Computed properties of TlAlSSe (P4/mmm)

This crystal was derived from TlInSSe (Pmm2; itself made from PbS by substitution) by replacing In by Al.

Structure relaxed by PBE in the program VASP. Relaxed separately: the machine-learned potential PET-OMat-S.

Computing times, on virtual CPUs of a shared server
Method | k-points | One run
PBE (VASP) | 9×6×9 | 37 s on 1 CPU
PET-OMat-S | n/a | under 1 s on 1 CPU
One run is the wall time to compute the 4-atom cell from scratch, at fixed geometry with those k-points, plus any analysis of its bands, orbitals and charges, which differs between methods.

A machine-learned potential finds that this structure, once disturbed, distorts and gains at least 421 meV per atom. The density of states is a broadened average over interpolated bands, and can be 20% or more from the value at the Fermi level itself. The formation energy's elemental references include the S8 molecule. The Fermi velocity is from interpolated bands, which at times puts it 10 to 20% too low.

{"space_group": "P4/mmm (No. 123)", "abc_angstrom": [3.956, 3.956, 5.925], "angles": [90, 90, 90], "sites": [["S", "1c", 0.5, 0.5, 0], ["Se", "1b", 0, 0, 0.5], ["Al", "1d", 0.5, 0.5, 0.5], ["Tl", "1a", 0, 0, 0]]}

At 0 K, PBE finds it unstable, with imaginary vibration at the zone centre (down to 207i cm⁻¹).

Property | Method and value
Formation energy (eV/atom) | PBE gives −0.236, PET-OMat-S gives −0.241
Volume per atom (Å³) | PBE gives 23.18, PET-OMat-S gives 23.38
Bulk modulus (GPa) | PET-OMat-S gives 50
Density of states at E_F (states/eV per atom) | PBE gives 0.43
Shear modulus (GPa) | PET-OMat-S gives 15
Debye temperature from elasticity (K) | PET-OMat-S gives 186
Highest phonon at Γ (cm⁻¹) | PBE gives 200, PET-OMat-S gives 191
Mean Fermi velocity (10⁵ m/s) | PBE gives 8.1

It has no band gap in PBE.